Relaxed structures: Hg9Zn9PS17

A second P atom was put on S sites at different distances from the first, in P-doped HgZnS2. All runs used one cell of 36 atoms, in which the atoms and the lattice relaxed.

Hg9Zn9PS17 (P31m), relaxed in r2SCAN:
{"group": "P31m", "cell": {"a": 6.868, "c": 19.912}, "sites": [["Hg", "1a", 0, 0, 0.1769], ["Hg", "2b", "1/3", "2/3", 0.1812], ["Hg", "3c", 0, 0.3363, 0.6662], ["Hg", "3c", 0, 0.6848, 0.9976], ["P", "1a", 0, 0, 0.9427], ["S", "1a", 0, 0, 0.3053], ["S", "2b", "1/3", "2/3", 0.3074], ["S", "2b", "1/3", "2/3", 0.9471], ["S", "3c", 0, 0.3332, 0.4592], ["S", "3c", 0, 0.3358, 0.7927], ["S", "3c", 0, 0.6623, 0.1249], ["S", "3c", 0, 0.6686, 0.6114], ["Zn", "1a", 0, 0, 0.8264], ["Zn", "2b", "1/3", "2/3", 0.8296], ["Zn", "3c", 0, 0.3315, 0.3423], ["Zn", "3c", 0, 0.6667, 0.495]]}

Hg9Zn9PS17 (P31m), relaxed in PBEsol:
{"group": "P31m", "cell": {"a": 6.823, "c": 19.726}, "sites": [["Hg", "1a", 0, 0, 0.177], ["Hg", "2b", "1/3", "2/3", 0.1805], ["Hg", "3c", 0, 0.3364, 0.6661], ["Hg", "3c", 0, 0.683, 0.9975], ["P", "1a", 0, 0, 0.9431], ["S", "1a", 0, 0, 0.3052], ["S", "2b", "1/3", "2/3", 0.3071], ["S", "2b", "1/3", "2/3", 0.9476], ["S", "3c", 0, 0.3332, 0.4593], ["S", "3c", 0, 0.3358, 0.7928], ["S", "3c", 0, 0.663, 0.125], ["S", "3c", 0, 0.6688, 0.612], ["Zn", "1a", 0, 0, 0.8263], ["Zn", "2b", "1/3", "2/3", 0.8295], ["Zn", "3c", 0, 0.3318, 0.3419], ["Zn", "3c", 0, 0.6667, 0.495]]}

Hg9Zn9P2S16 (Cm), close pair, relaxed in r2SCAN:
{"group": "Cm", "cell": {"a": 6.852, "b": 11.879, "c": 19.913, "beta": 90.97}, "sites": [["Hg", "2a", 0.1525, 0.5, 0.1793], ["Hg", "2a", 0.3452, 0, 0.6798], ["Hg", "2a", 0.4993, 0.5, 0.9954], ["Hg", "4b", 0.0045, 0.3509, 0.9982], ["Hg", "4b", 0.1539, 0.1654, 0.1799], ["Hg", "4b", 0.3437, 0.3315, 0.6635], ["P", "2a", 0.172, 0.5, 0.9392], ["P", "2a", 0.3352, 0, 0.8005], ["S", "2a", 0.0152, 0, 0.6123], ["S", "2a", 0.1621, 0.5, 0.306], ["S", "2a", 0.3354, 0, 0.4582], ["S", "2a", 0.4852, 0.5, 0.123], ["S", "4b", 0.0033, 0.3385, 0.611], ["S", "4b", 0.1598, 0.1731, 0.9478], ["S", "4b", 0.1615, 0.1668, 0.3063], ["S", "4b", 0.3359, 0.3336, 0.4592], ["S", "4b", 0.3394, 0.332, 0.7912], ["S", "4b", 0.4846, 0.1677, 0.1245], ["Zn", "2a", 0.0054, 0, 0.496], ["Zn", "2a", 0.1768, 0.5, 0.8218], ["Zn", "2a", 0.33, 0, 0.3419], ["Zn", "4b", 0.0036, 0.3337, 0.4951], ["Zn", "4b", 0.1727, 0.1664, 0.8292], ["Zn", "4b", 0.3301, 0.3336, 0.3425]]}

Hg9Zn9P2S16 (Cm), close pair, relaxed in PBEsol:
{"group": "Cm", "cell": {"a": 6.807, "b": 11.804, "c": 19.728, "beta": 90.93}, "sites": [["Hg", "2a", 0.1552, 0.5, 0.1792], ["Hg", "2a", 0.3442, 0, 0.6795], ["Hg", "2a", 0.4968, 0.5, 0.9961], ["Hg", "4b", 0.001, 0.3502, 0.9975], ["Hg", "4b", 0.1569, 0.1661, 0.1793], ["Hg", "4b", 0.3429, 0.3315, 0.6635], ["P", "2a", 0.1709, 0.5, 0.9391], ["P", "2a", 0.3349, 0, 0.801], ["S", "2a", 0.0147, 0, 0.6131], ["S", "2a", 0.1627, 0.5, 0.306], ["S", "2a", 0.3356, 0, 0.4585], ["S", "2a", 0.4877, 0.5, 0.1236], ["S", "4b", 0.0028, 0.3387, 0.6117], ["S", "4b", 0.1574, 0.1729, 0.9483], ["S", "4b", 0.1621, 0.1668, 0.306], ["S", "4b", 0.3363, 0.3336, 0.4595], ["S", "4b", 0.3391, 0.3317, 0.7911], ["S", "4b", 0.4872, 0.1673, 0.1244], ["Zn", "2a", 0.0056, 0, 0.496], ["Zn", "2a", 0.1771, 0.5, 0.8212], ["Zn", "2a", 0.3304, 0, 0.3415], ["Zn", "4b", 0.0039, 0.3337, 0.4951], ["Zn", "4b", 0.1718, 0.1667, 0.8292], ["Zn", "4b", 0.3307, 0.3335, 0.3421]]}

Hg9Zn9P2S16 (Cm), middle pair, relaxed in r2SCAN:
{"group": "Cm", "cell": {"a": 6.834, "b": 11.862, "c": 19.995, "beta": 90.01}, "sites": [["Hg", "2a", 0.1802, 0.5, 0.9963], ["Hg", "2a", 0.3354, 0, 0.3334], ["Hg", "2a", 0.4847, 0.5, 0.8234], ["Hg", "4b", 0.0094, 0.34, 0.819], ["Hg", "4b", 0.1589, 0.1568, 0.0013], ["Hg", "4b", 0.3324, 0.332, 0.334], ["P", "2a", 0.1611, 0.5, 0.876], ["P", "2a", 0.4943, 0.5, 0.0573], ["S", "2a", 0.0014, 0, 0.6946], ["S", "2a", 0.1683, 0.5, 0.3888], ["S", "2a", 0.3334, 0, 0.5411], ["S", "2a", 0.3353, 0, 0.2076], ["S", "4b", 0.0034, 0.3341, 0.0544], ["S", "4b", 0.1666, 0.1657, 0.3892], ["S", "4b", 0.1694, 0.1683, 0.8746], ["S", "4b", 0.3327, 0.3323, 0.2082], ["S", "4b", 0.333, 0.3336, 0.541], ["S", "4b", 0.4982, 0.1679, 0.6926], ["Zn", "2a", 0.1665, 0.5, 0.5049], ["Zn", "2a", 0.3326, 0, 0.6576], ["Zn", "2a", 0.4995, 0.5, 0.1731], ["Zn", "4b", 0.0003, 0.3332, 0.1708], ["Zn", "4b", 0.1667, 0.1666, 0.5053], ["Zn", "4b", 0.3328, 0.3352, 0.6575]]}

Hg9Zn9P2S16 (Cm), middle pair, relaxed in PBEsol:
{"group": "Cm", "cell": {"a": 6.79, "b": 11.78, "c": 19.817, "beta": 90.01}, "sites": [["Hg", "2a", 0.1548, 0.5, 0.0026], ["Hg", "2a", 0.3482, 0, 0.1769], ["Hg", "2a", 0.4976, 0.5, 0.6666], ["Hg", "4b", 0.0011, 0.3319, 0.666], ["Hg", "4b", 0.1735, 0.1576, 0.999], ["Hg", "4b", 0.325, 0.3396, 0.1804], ["P", "2a", 0.1718, 0.5, 0.1236], ["P", "2a", 0.3381, 0, 0.9429], ["S", "2a", 0.1649, 0.5, 0.6116], ["S", "2a", 0.3315, 0, 0.3053], ["S", "2a", 0.498, 0.5, 0.7924], ["S", "2a", 0.4997, 0.5, 0.4591], ["S", "4b", 0.0001, 0.3336, 0.4592], ["S", "4b", 0.001, 0.3324, 0.7919], ["S", "4b", 0.1645, 0.168, 0.1257], ["S", "4b", 0.1669, 0.1656, 0.6113], ["S", "4b", 0.3305, 0.3337, 0.9461], ["S", "4b", 0.3347, 0.3321, 0.307], ["Zn", "2a", 0.1667, 0.5, 0.4951], ["Zn", "2a", 0.3337, 0, 0.8268], ["Zn", "2a", 0.4999, 0.5, 0.342], ["Zn", "4b", 0.0004, 0.335, 0.3421], ["Zn", "4b", 0.1665, 0.1666, 0.4947], ["Zn", "4b", 0.3334, 0.333, 0.8291]]}

Hg9Zn9P2S16 (Cm), far pair, relaxed in r2SCAN:
{"group": "Cm", "cell": {"a": 6.856, "b": 11.878, "c": 19.962, "beta": 90.03}, "sites": [["Hg", "2a", 0.1461, 0.5, 0.6659], ["Hg", "2a", 0.3133, 0, 0.0004], ["Hg", "2a", 0.4983, 0.5, 0.1768], ["Hg", "4b", 0.0014, 0.3319, 0.1812], ["Hg", "4b", 0.178, 0.1576, 0.6656], ["Hg", "4b", 0.341, 0.3421, 0.9964], ["P", "2a", 0.0016, 0, 0.9428], ["P", "2a", 0.3326, 0, 0.6087], ["S", "2a", 0.0013, 0, 0.3049], ["S", "2a", 0.1665, 0.5, 0.7933], ["S", "2a", 0.1699, 0.5, 0.4585], ["S", "2a", 0.3382, 0, 0.1262], ["S", "4b", 0.1659, 0.1678, 0.4586], ["S", "4b", 0.1661, 0.1693, 0.7929], ["S", "4b", 0.3312, 0.3312, 0.1241], ["S", "4b", 0.3339, 0.334, 0.6139], ["S", "4b", 0.4976, 0.1655, 0.9473], ["S", "4b", 0.5, 0.1663, 0.3072], ["Zn", "2a", 0.0023, 0, 0.8267], ["Zn", "2a", 0.1707, 0.5, 0.3419], ["Zn", "2a", 0.3341, 0, 0.4926], ["Zn", "4b", 0.1653, 0.1665, 0.342], ["Zn", "4b", 0.3339, 0.3334, 0.4965], ["Zn", "4b", 0.4982, 0.1656, 0.8299]]}

Hg9Zn9P2S16 (Cm), far pair, relaxed in PBEsol:
{"group": "Cm", "cell": {"a": 6.811, "b": 11.797, "c": 19.781, "beta": 90.03}, "sites": [["Hg", "2a", 0.1473, 0.5, 0.6658], ["Hg", "2a", 0.3164, 0, 0.9985], ["Hg", "2a", 0.4996, 0.5, 0.177], ["Hg", "4b", 0.0003, 0.333, 0.1806], ["Hg", "4b", 0.177, 0.1584, 0.6656], ["Hg", "4b", 0.3411, 0.3414, 0.9974], ["P", "2a", 0.0004, 0, 0.9432], ["P", "2a", 0.3322, 0, 0.609], ["S", "2a", 0.0012, 0, 0.3048], ["S", "2a", 0.1662, 0.5, 0.7932], ["S", "2a", 0.1697, 0.5, 0.4587], ["S", "2a", 0.3371, 0, 0.1252], ["S", "4b", 0.1657, 0.1679, 0.4588], ["S", "4b", 0.1664, 0.1691, 0.793], ["S", "4b", 0.3314, 0.3315, 0.1247], ["S", "4b", 0.3339, 0.334, 0.6145], ["S", "4b", 0.4991, 0.1662, 0.9478], ["S", "4b", 0.4996, 0.1662, 0.3068], ["Zn", "2a", 0.0019, 0, 0.8266], ["Zn", "2a", 0.1702, 0.5, 0.3416], ["Zn", "2a", 0.3339, 0, 0.4924], ["Zn", "4b", 0.1652, 0.1667, 0.3416], ["Zn", "4b", 0.3337, 0.3334, 0.4965], ["Zn", "4b", 0.4986, 0.1657, 0.8299]]}
